Relaxed structures: Cu

Films of Cu were cut with (001), (110), (111) or (311) faces. Each has the bulk's composition, and bare surfaces. The in-plane lattice was held at the bulk's, and all atoms relaxed.

The (001) surface of Cu (Fm-3m), 8.9 Å film, relaxed in PBEsol (Quantum ESPRESSO):
5
Lattice="2.5165 0 0 0 2.5165 0 0 0 20.1165" pbc="T T F"
Cu 1.258 1.258 6.521
Cu 0 0 8.256
Cu 1.258 1.258 10.058
Cu 0 0 11.86
Cu 1.258 1.258 13.595

The (110) surface of Cu (Fm-3m), 10.1 Å film, relaxed in PBEsol (Quantum ESPRESSO):
8
Lattice="2.5165 0 0 0 3.5589 0 0 0 21.8062" pbc="T T F"
Cu 1.258 1.779 6.558
Cu 0 0 7.702
Cu 1.258 1.779 9.021
Cu 0 0 10.261
Cu 1.258 1.779 11.546
Cu 0 0 12.785
Cu 1.258 1.779 14.104
Cu 0 0 15.248

The (311) surface of Cu (Fm-3m), 9.7 Å film, relaxed in PBEsol (Quantum ESPRESSO):
9
Lattice="2.5165 0 0 -1.2583 4.1732 0 0 0 21.5828" pbc="T T F"
Cu 0 2.293 6.581
Cu 1.258 0.393 7.511
Cu 1.258 2.69 8.643
Cu 0 0.771 9.707
Cu 0 3.035 10.791
Cu 1.258 1.126 11.876
Cu 1.258 3.38 12.94
Cu 0 1.504 14.072
Cu 0 3.777 15.002
